Relaxed structures: Ba2SnO4

Shear strain was applied to Ba2SnO4 between [001] and [100]. The strain is the decrease of the right angle between them, in hundredths of a radian. Only the atoms relaxed in the strained cells.

Ba2SnO4 (I4/mmm), relaxed in optB88-vdW (VASP):
{"group": "I4/mmm", "cell": {"a": 4.186, "c": 13.318}, "sites": [["Ba", "4e", 0, 0, 0.3538], ["O", "4c", 0, 0.5, 0], ["O", "4e", 0, 0, 0.1572], ["Sn", "2a", 0, 0, 0]]}

Ba2SnO4 (I4/mmm), +1.5% shear strain between [001] and [100], relaxed in HSE06 (our DFT code):
{"group": "C2/m", "cell": {"a": 13.838, "b": 4.152, "c": 4.152, "beta": 106.6}, "sites": [["Ba", "4i", 0.1459, 0.5, 0.644], ["O", "2b", 0, 0.5, 0], ["O", "2c", 0, 0, 0.5], ["O", "4i", 0.1552, 0, 0.1493], ["Sn", "2a", 0, 0, 0]]}

Ba2SnO4 (I4/mmm), +1.5% shear strain between [001] and [100], relaxed in PBEsol (our DFT code):
{"group": "C2/m", "cell": {"a": 13.741, "b": 4.151, "c": 4.151, "beta": 106.72}, "sites": [["Ba", "4i", 0.146, 0.5, 0.644], ["O", "2b", 0, 0.5, 0], ["O", "2c", 0, 0, 0.5], ["O", "4i", 0.1572, 0, 0.1513], ["Sn", "2a", 0, 0, 0]]}

Ba2SnO4 (I4/mmm), +1.5% shear strain between [001] and [100], relaxed in r2SCAN (our DFT code):
{"group": "C2/m", "cell": {"a": 13.889, "b": 4.159, "c": 4.159, "beta": 106.56}, "sites": [["Ba", "4i", 0.1462, 0.5, 0.644], ["O", "2b", 0, 0.5, 0], ["O", "2c", 0, 0, 0.5], ["O", "4i", 0.1552, 0, 0.1494], ["Sn", "2a", 0, 0, 0]]}

Ba2SnO4 (I4/mmm), +1.5% shear strain between [001] and [100], relaxed in MS1 (VASP):
{"group": "C2/m", "cell": {"a": 13.89, "b": 4.18, "c": 4.18, "beta": 106.65}, "sites": [["Ba", "4i", 0.1461, 0.5, 0.6444], ["O", "2b", 0, 0.5, 0], ["O", "2c", 0, 0, 0.5], ["O", "4i", 0.156, 0, 0.1502], ["Sn", "2a", 0, 0, 0]]}

Ba2SnO4 (I4/mmm), +1.5% shear strain between [001] and [100], relaxed in PBEsol0 (our DFT code):
{"group": "C2/m", "cell": {"a": 13.716, "b": 4.111, "c": 4.111, "beta": 106.58}, "sites": [["Ba", "4i", 0.1461, 0.5, 0.6439], ["O", "2b", 0, 0.5, 0], ["O", "2c", 0, 0, 0.5], ["O", "4i", 0.1556, 0, 0.1498], ["Sn", "2a", 0, 0, 0]]}

Ba2SnO4 (I4/mmm), +1.5% shear strain between [001] and [100], relaxed in LDA (SIESTA):
{"group": "C2/m", "cell": {"a": 13.682, "b": 4.132, "c": 4.132, "beta": 106.72}, "sites": [["Ba", "4i", 0.1455, 0.5, 0.6428], ["O", "2b", 0, 0.5, 0], ["O", "2c", 0, 0, 0.5], ["O", "4i", 0.1582, 0, 0.1527], ["Sn", "2a", 0, 0, 0]]}

Ba2SnO4 (I4/mmm), +3% shear strain between [001] and [100], relaxed in HSE06 (our DFT code):
{"group": "C2/m", "cell": {"a": 13.779, "b": 4.152, "c": 4.153, "beta": 105.81}, "sites": [["Ba", "4i", 0.1459, 0.5, 0.6423], ["O", "2b", 0, 0.5, 0], ["O", "2c", 0, 0, 0.5], ["O", "4i", 0.1552, 0, 0.1435], ["Sn", "2a", 0, 0, 0]]}

Ba2SnO4 (I4/mmm), +3% shear strain between [001] and [100], relaxed in PBEsol (our DFT code):
{"group": "C2/m", "cell": {"a": 13.682, "b": 4.151, "c": 4.151, "beta": 105.94}, "sites": [["Ba", "4i", 0.146, 0.5, 0.6424], ["O", "2b", 0, 0.5, 0], ["O", "2c", 0, 0, 0.5], ["O", "4i", 0.1572, 0, 0.1454], ["Sn", "2a", 0, 0, 0]]}

Ba2SnO4 (I4/mmm), +3% shear strain between [001] and [100], relaxed in r2SCAN (our DFT code):
{"group": "C2/m", "cell": {"a": 13.83, "b": 4.159, "c": 4.159, "beta": 105.77}, "sites": [["Ba", "4i", 0.1463, 0.5, 0.6418], ["O", "2b", 0, 0.5, 0], ["O", "2c", 0, 0, 0.5], ["O", "4i", 0.1552, 0, 0.1435], ["Sn", "2a", 0, 0, 0]]}

Ba2SnO4 (I4/mmm), +3% shear strain between [001] and [100], relaxed in MS1 (VASP):
{"group": "C2/m", "cell": {"a": 13.831, "b": 4.18, "c": 4.18, "beta": 105.87}, "sites": [["Ba", "4i", 0.1461, 0.5, 0.6426], ["O", "2b", 0, 0.5, 0], ["O", "2c", 0, 0, 0.5], ["O", "4i", 0.1561, 0, 0.1444], ["Sn", "2a", 0, 0, 0]]}

Ba2SnO4 (I4/mmm), +3% shear strain between [001] and [100], relaxed in PBEsol0 (our DFT code):
{"group": "C2/m", "cell": {"a": 13.658, "b": 4.111, "c": 4.112, "beta": 105.79}, "sites": [["Ba", "4i", 0.1462, 0.5, 0.6418], ["O", "2b", 0, 0.5, 0], ["O", "2c", 0, 0, 0.5], ["O", "4i", 0.1556, 0, 0.1439], ["Sn", "2a", 0, 0, 0]]}

Ba2SnO4 (I4/mmm), +3% shear strain between [001] and [100], relaxed in LDA (SIESTA):
{"group": "C2/m", "cell": {"a": 13.623, "b": 4.132, "c": 4.132, "beta": 105.93}, "sites": [["Ba", "4i", 0.1455, 0.5, 0.6403], ["O", "2b", 0, 0.5, 0], ["O", "2c", 0, 0, 0.5], ["O", "4i", 0.1582, 0, 0.1471], ["Sn", "2a", 0, 0, 0]]}

Ba2SnO4 (I4/mmm), +4.5% shear strain between [001] and [100], relaxed in HSE06 (our DFT code):
{"group": "C2/m", "cell": {"a": 13.721, "b": 4.152, "c": 4.153, "beta": 105.02}, "sites": [["Ba", "4i", 0.146, 0.5, 0.6405], ["O", "2b", 0, 0.5, 0], ["O", "2c", 0, 0, 0.5], ["O", "4i", 0.1552, 0, 0.1376], ["Sn", "2a", 0, 0, 0]]}

Ba2SnO4 (I4/mmm), +4.5% shear strain between [001] and [100], relaxed in PBEsol (our DFT code):
{"group": "C2/m", "cell": {"a": 13.624, "b": 4.151, "c": 4.152, "beta": 105.15}, "sites": [["Ba", "4i", 0.1461, 0.5, 0.6404], ["O", "2b", 0, 0.5, 0], ["O", "2c", 0, 0, 0.5], ["O", "4i", 0.1572, 0, 0.1397], ["Sn", "2a", 0, 0, 0]]}

Ba2SnO4 (I4/mmm), +4.5% shear strain between [001] and [100], relaxed in r2SCAN (our DFT code):
{"group": "C2/m", "cell": {"a": 13.772, "b": 4.159, "c": 4.16, "beta": 104.98}, "sites": [["Ba", "4i", 0.1464, 0.5, 0.6396], ["O", "2b", 0, 0.5, 0], ["O", "2c", 0, 0, 0.5], ["O", "4i", 0.1553, 0, 0.1378], ["Sn", "2a", 0, 0, 0]]}

Ba2SnO4 (I4/mmm), +4.5% shear strain between [001] and [100], relaxed in optB88-vdW (VASP):
{"group": "C2/m", "cell": {"a": 13.784, "b": 4.186, "c": 4.187, "beta": 105.09}, "sites": [["Ba", "4i", 0.1464, 0.5, 0.6401], ["O", "2b", 0, 0.5, 0], ["O", "2c", 0, 0, 0.5], ["O", "4i", 0.1572, 0, 0.1401], ["Sn", "2a", 0, 0, 0]]}

Ba2SnO4 (I4/mmm), +4.5% shear strain between [001] and [100], relaxed in MS1 (VASP):
{"group": "C2/m", "cell": {"a": 13.772, "b": 4.18, "c": 4.181, "beta": 105.08}, "sites": [["Ba", "4i", 0.1462, 0.5, 0.6412], ["O", "2b", 0, 0.5, 0], ["O", "2c", 0, 0, 0.5], ["O", "4i", 0.1561, 0, 0.1386], ["Sn", "2a", 0, 0, 0]]}

Ba2SnO4 (I4/mmm), +4.5% shear strain between [001] and [100], relaxed in PBEsol0 (our DFT code):
{"group": "C2/m", "cell": {"a": 13.6, "b": 4.111, "c": 4.112, "beta": 105.0}, "sites": [["Ba", "4i", 0.1463, 0.5, 0.6397], ["O", "2b", 0, 0.5, 0], ["O", "2c", 0, 0, 0.5], ["O", "4i", 0.1557, 0, 0.1381], ["Sn", "2a", 0, 0, 0]]}

Ba2SnO4 (I4/mmm), +4.5% shear strain between [001] and [100], relaxed in LDA (SIESTA):
{"group": "C2/m", "cell": {"a": 13.565, "b": 4.132, "c": 4.133, "beta": 105.14}, "sites": [["Ba", "4i", 0.1456, 0.5, 0.6379], ["O", "2b", 0, 0.5, 0], ["O", "2c", 0, 0, 0.5], ["O", "4i", 0.1582, 0, 0.1416], ["Sn", "2a", 0, 0, 0]]}
